Relaxed structures: Hf4C2AsTe

In Hf4C2AsTe, every C atom was replaced by N or O. Each began in the structure of Hf4C2AsTe, and the atoms and the lattice relaxed within its symmetry.

Hf4C2AsTe (P-6m2), relaxed in optB88-vdW (VASP):
{"group": "P-6m2", "cell": {"a": 3.478, "c": 12.82}, "sites": [["As", "1a", 0, 0, 0], ["C", "2i", "2/3", "1/3", 0.2404], ["Hf", "2g", 0, 0, 0.3322], ["Hf", "2h", "1/3", "2/3", 0.1455], ["Te", "1d", "1/3", "2/3", 0.5]]}

Hf4C2AsTe (P-6m2), relaxed in BEEF-vdW (VASP):
{"group": "P-6m2", "cell": {"a": 3.473, "c": 12.852}, "sites": [["As", "1a", 0, 0, 0], ["C", "2i", "2/3", "1/3", 0.2402], ["Hf", "2g", 0, 0, 0.3323], ["Hf", "2h", "1/3", "2/3", 0.1457], ["Te", "1d", "1/3", "2/3", 0.5]]}

Hf4C2AsTe (P-6m2), relaxed in r2SCAN+D3(BJ) (our DFT code):
{"group": "P-6m2", "cell": {"a": 3.458, "c": 12.706}, "sites": [["As", "1a", 0, 0, 0], ["C", "2i", "2/3", "1/3", 0.2402], ["Hf", "2g", 0, 0, 0.3328], ["Hf", "2h", "1/3", "2/3", 0.1447], ["Te", "1d", "1/3", "2/3", 0.5]]}

Hf4C2AsTe (P-6m2), relaxed in HSEsol (our DFT code):
{"group": "P-6m2", "cell": {"a": 3.435, "c": 12.697}, "sites": [["As", "1a", 0, 0, 0], ["C", "2i", "2/3", "1/3", 0.2405], ["Hf", "2g", 0, 0, 0.3335], ["Hf", "2h", "1/3", "2/3", 0.1454], ["Te", "1d", "1/3", "2/3", 0.5]]}

Hf4N2AsTe (P-6m2), relaxed in PBEsol (our DFT code):
{"group": "P-6m2", "cell": {"a": 3.406, "c": 12.526}, "sites": [["As", "1a", 0, 0, 0], ["Hf", "2g", 0, 0, 0.3297], ["Hf", "2h", "1/3", "2/3", 0.1476], ["N", "2i", "2/3", "1/3", 0.2396], ["Te", "1d", "1/3", "2/3", 0.5]]}

Hf4N2AsTe (P-6m2), relaxed in optB88-vdW (VASP):
{"group": "P-6m2", "cell": {"a": 3.458, "c": 12.573}, "sites": [["As", "1a", 0, 0, 0], ["Hf", "2g", 0, 0, 0.3287], ["Hf", "2h", "1/3", "2/3", 0.1478], ["N", "2i", "2/3", "1/3", 0.2394], ["Te", "1d", "1/3", "2/3", 0.5]]}

Hf4N2AsTe (P-6m2), relaxed in BEEF-vdW (VASP):
{"group": "P-6m2", "cell": {"a": 3.453, "c": 12.644}, "sites": [["As", "1a", 0, 0, 0], ["Hf", "2g", 0, 0, 0.3291], ["Hf", "2h", "1/3", "2/3", 0.1474], ["N", "2i", "2/3", "1/3", 0.239], ["Te", "1d", "1/3", "2/3", 0.5]]}

Hf4N2AsTe (P-6m2), relaxed in r2SCAN+D3(BJ) (our DFT code):
{"group": "P-6m2", "cell": {"a": 3.435, "c": 12.469}, "sites": [["As", "1a", 0, 0, 0], ["Hf", "2g", 0, 0, 0.3293], ["Hf", "2h", "1/3", "2/3", 0.1471], ["N", "2i", "2/3", "1/3", 0.239], ["Te", "1d", "1/3", "2/3", 0.5]]}

Hf4N2AsTe (P-6m2), relaxed in HSE06 (our DFT code):
{"group": "P-6m2", "cell": {"a": 3.438, "c": 12.536}, "sites": [["As", "1a", 0, 0, 0], ["Hf", "2g", 0, 0, 0.3297], ["Hf", "2h", "1/3", "2/3", 0.1472], ["N", "2i", "2/3", "1/3", 0.239], ["Te", "1d", "1/3", "2/3", 0.5]]}

Hf4N2AsTe (P-6m2), relaxed in HSEsol (our DFT code):
{"group": "P-6m2", "cell": {"a": 3.409, "c": 12.454}, "sites": [["As", "1a", 0, 0, 0], ["Hf", "2g", 0, 0, 0.3299], ["Hf", "2h", "1/3", "2/3", 0.1475], ["N", "2i", "2/3", "1/3", 0.2393], ["Te", "1d", "1/3", "2/3", 0.5]]}

Hf4O2AsTe (P-6m2), relaxed in PBEsol (our DFT code):
{"group": "P-6m2", "cell": {"a": 3.436, "c": 12.561}, "sites": [["As", "1a", 0, 0, 0], ["Hf", "2g", 0, 0, 0.3292], ["Hf", "2h", "1/3", "2/3", 0.1456], ["O", "2i", "2/3", "1/3", 0.2382], ["Te", "1d", "1/3", "2/3", 0.5]]}

Hf4O2AsTe (P-6m2), relaxed in optB88-vdW (VASP):
{"group": "P-6m2", "cell": {"a": 3.496, "c": 12.573}, "sites": [["As", "1a", 0, 0, 0], ["Hf", "2g", 0, 0, 0.3279], ["Hf", "2h", "1/3", "2/3", 0.1464], ["O", "2i", "2/3", "1/3", 0.2376], ["Te", "1d", "1/3", "2/3", 0.5]]}

Hf4O2AsTe (P-6m2), relaxed in BEEF-vdW (VASP):
{"group": "P-6m2", "cell": {"a": 3.489, "c": 12.713}, "sites": [["As", "1a", 0, 0, 0], ["Hf", "2g", 0, 0, 0.3292], ["Hf", "2h", "1/3", "2/3", 0.1451], ["O", "2i", "2/3", "1/3", 0.2374], ["Te", "1d", "1/3", "2/3", 0.5]]}

Hf4O2AsTe (P-6m2), relaxed in r2SCAN+D3(BJ) (our DFT code):
{"group": "P-6m2", "cell": {"a": 3.469, "c": 12.47}, "sites": [["As", "1a", 0, 0, 0], ["Hf", "2g", 0, 0, 0.3288], ["Hf", "2h", "1/3", "2/3", 0.1458], ["O", "2i", "2/3", "1/3", 0.2374], ["Te", "1d", "1/3", "2/3", 0.5]]}

Hf4O2AsTe (P-6m2), relaxed in HSE06 (our DFT code):
{"group": "P-6m2", "cell": {"a": 3.464, "c": 12.619}, "sites": [["As", "1a", 0, 0, 0], ["Hf", "2g", 0, 0, 0.3295], ["Hf", "2h", "1/3", "2/3", 0.1453], ["O", "2i", "2/3", "1/3", 0.2378], ["Te", "1d", "1/3", "2/3", 0.5]]}

Hf4O2AsTe (P-6m2), relaxed in HSEsol (our DFT code):
{"group": "P-6m2", "cell": {"a": 3.431, "c": 12.504}, "sites": [["As", "1a", 0, 0, 0], ["Hf", "2g", 0, 0, 0.3294], ["Hf", "2h", "1/3", "2/3", 0.1457], ["O", "2i", "2/3", "1/3", 0.2381], ["Te", "1d", "1/3", "2/3", 0.5]]}

Hf4N2AsTe (P-6m2), held on the lattice of Hf4C2AsTe, relaxed in r2SCAN (our DFT code):
{"group": "P-6m2", "cell": {"a": 3.474, "c": 12.749}, "sites": [["As", "1a", 0, 0, 0], ["Hf", "2g", 0, 0, 0.3279], ["Hf", "2h", "1/3", "2/3", 0.147], ["N", "2i", "2/3", "1/3", 0.2386], ["Te", "1d", "1/3", "2/3", 0.5]]}

Hf4N2AsTe (P-6m2), held on the lattice of Hf4C2AsTe, relaxed in PBEsol (our DFT code):
{"group": "P-6m2", "cell": {"a": 3.433, "c": 12.726}, "sites": [["As", "1a", 0, 0, 0], ["Hf", "2g", 0, 0, 0.3287], ["Hf", "2h", "1/3", "2/3", 0.1476], ["N", "2i", "2/3", "1/3", 0.2393], ["Te", "1d", "1/3", "2/3", 0.5]]}

Hf4N2AsTe (P-6m2), held on the lattice of Hf4C2AsTe, relaxed in optB88-vdW (VASP):
{"group": "P-6m2", "cell": {"a": 3.478, "c": 12.819}, "sites": [["As", "1a", 0, 0, 0], ["Hf", "2g", 0, 0, 0.3277], ["Hf", "2h", "1/3", "2/3", 0.1478], ["N", "2i", "2/3", "1/3", 0.2391], ["Te", "1d", "1/3", "2/3", 0.5]]}

Hf4N2AsTe (P-6m2), held on the lattice of Hf4C2AsTe, relaxed in BEEF-vdW (VASP):
{"group": "P-6m2", "cell": {"a": 3.473, "c": 12.852}, "sites": [["As", "1a", 0, 0, 0], ["Hf", "2g", 0, 0, 0.3282], ["Hf", "2h", "1/3", "2/3", 0.1473], ["N", "2i", "2/3", "1/3", 0.2387], ["Te", "1d", "1/3", "2/3", 0.5]]}

Hf4N2AsTe (P-6m2), held on the lattice of Hf4C2AsTe, relaxed in r2SCAN+D3(BJ) (our DFT code):
{"group": "P-6m2", "cell": {"a": 3.458, "c": 12.706}, "sites": [["As", "1a", 0, 0, 0], ["Hf", "2g", 0, 0, 0.3284], ["Hf", "2h", "1/3", "2/3", 0.147], ["N", "2i", "2/3", "1/3", 0.2386], ["Te", "1d", "1/3", "2/3", 0.5]]}

Hf4N2AsTe (P-6m2), held on the lattice of Hf4C2AsTe, relaxed in HSE06 (our DFT code):
{"group": "P-6m2", "cell": {"a": 3.461, "c": 12.784}, "sites": [["As", "1a", 0, 0, 0], ["Hf", "2g", 0, 0, 0.3287], ["Hf", "2h", "1/3", "2/3", 0.1471], ["N", "2i", "2/3", "1/3", 0.2386], ["Te", "1d", "1/3", "2/3", 0.5]]}

Hf4N2AsTe (P-6m2), held on the lattice of Hf4C2AsTe, relaxed in HSEsol (our DFT code):
{"group": "P-6m2", "cell": {"a": 3.435, "c": 12.699}, "sites": [["As", "1a", 0, 0, 0], ["Hf", "2g", 0, 0, 0.3289], ["Hf", "2h", "1/3", "2/3", 0.1474], ["N", "2i", "2/3", "1/3", 0.2389], ["Te", "1d", "1/3", "2/3", 0.5]]}
